Relaxed structures: HfSiC2

One point defect at a time was put into HfSiC2: C vacancy (next to 1 Hf and 3 Si); Si-on-C antisite (next to 1 Hf and 3 Si). The perfect cell has 32 atoms. Its lattice was held, and the atoms relaxed.

A neutral C vacancy (next to 1 Hf and 3 Si) in HfSiC2 (P3m1), 32-atom cell, relaxed in r2SCAN (VASP):
{"group": "P3m1", "cell": {"a": 6.639, "c": 10.966}, "sites": [["C", "1a", 0, 0, 0.5002], ["C", "1a", 0, 0, 0.9919], ["C", "1c", "2/3", "1/3", 0.7226], ["C", "3d", 0.0025, 0.5012, 0.4968], ["C", "3d", 0.0121, 0.5061, 0.0019], ["C", "3d", 0.1687, 0.3373, 0.7208], ["C", "3d", 0.3305, 0.1652, 0.2741], ["Hf", "1a", 0, 0, 0.7946], ["Hf", "1b", "1/3", "2/3", 0.0972], ["Hf", "3d", 0.001, 0.5005, 0.8018], ["Hf", "3d", 0.3317, 0.1659, 0.0716], ["Si", "1a", 0, 0, 0.3268], ["Si", "1c", "2/3", "1/3", 0.5541], ["Si", "3d", 0.1673, 0.3347, 0.5527], ["Si", "3d", 0.5084, 0.0167, 0.3231]]}

A neutral C vacancy (next to 1 Hf and 3 Si) in HfSiC2 (P3m1), 32-atom cell, relaxed in PBE (Quantum ESPRESSO):
{"group": "P3m1", "cell": {"a": 6.681, "c": 11.054}, "sites": [["C", "1a", 0, 0, 0.5001], ["C", "1a", 0, 0, 0.9921], ["C", "1c", "2/3", "1/3", 0.7214], ["C", "3d", 0.0019, 0.501, 0.4972], ["C", "3d", 0.0122, 0.5061, 0.0015], ["C", "3d", 0.1687, 0.3373, 0.7197], ["C", "3d", 0.3307, 0.1653, 0.2749], ["Hf", "1a", 0, 0, 0.7949], ["Hf", "1b", "1/3", "2/3", 0.0942], ["Hf", "3d", 0.0008, 0.5004, 0.8016], ["Hf", "3d", 0.3319, 0.166, 0.0711], ["Si", "1a", 0, 0, 0.3273], ["Si", "1c", "2/3", "1/3", 0.5544], ["Si", "3d", 0.1671, 0.3342, 0.5526], ["Si", "3d", 0.511, 0.022, 0.3252]]}

A neutral Si-on-C antisite (next to 1 Hf and 3 Si) in HfSiC2 (P3m1), 32-atom cell, relaxed in r2SCAN (VASP):
{"group": "P3m1", "cell": {"a": 6.639, "c": 10.966}, "sites": [["C", "1a", 0, 0, 0.0097], ["C", "1a", 0, 0, 0.5011], ["C", "1c", "2/3", "1/3", 0.722], ["C", "3d", 0.1625, 0.3251, 0.7233], ["C", "3d", 0.34, 0.17, 0.2811], ["C", "3d", 0.5011, 0.0022, 0.5069], ["C", "3d", 0.5079, 0.0158, 0.9875], ["Hf", "1a", 0, 0, 0.8073], ["Hf", "1b", "1/3", "2/3", 0.0319], ["Hf", "3d", 0.3381, 0.1691, 0.0763], ["Hf", "3d", 0.5011, 0.0022, 0.7921], ["Si", "1a", 0, 0, 0.3286], ["Si", "1b", "1/3", "2/3", 0.26], ["Si", "1c", "2/3", "1/3", 0.5585], ["Si", "3d", 0.1651, 0.3302, 0.5563], ["Si", "3d", 0.5154, 0.0308, 0.3342]]}

A neutral Si-on-C antisite (next to 1 Hf and 3 Si) in HfSiC2 (P3m1), 32-atom cell, relaxed in PBE (Quantum ESPRESSO):
{"group": "P3m1", "cell": {"a": 6.681, "c": 11.054}, "sites": [["C", "1a", 0, 0, 0.0105], ["C", "1a", 0, 0, 0.501], ["C", "1c", "2/3", "1/3", 0.7206], ["C", "3d", 0.1623, 0.3245, 0.7222], ["C", "3d", 0.3397, 0.1699, 0.2823], ["C", "3d", 0.5009, 0.0017, 0.5067], ["C", "3d", 0.5083, 0.0165, 0.9873], ["Hf", "1a", 0, 0, 0.8078], ["Hf", "1b", "1/3", "2/3", 0.0315], ["Hf", "3d", 0.3384, 0.1692, 0.0772], ["Hf", "3d", 0.501, 0.0019, 0.7921], ["Si", "1a", 0, 0, 0.3291], ["Si", "1b", "1/3", "2/3", 0.2599], ["Si", "1c", "2/3", "1/3", 0.5574], ["Si", "3d", 0.1651, 0.3302, 0.5556], ["Si", "3d", 0.5157, 0.0313, 0.3346]]}
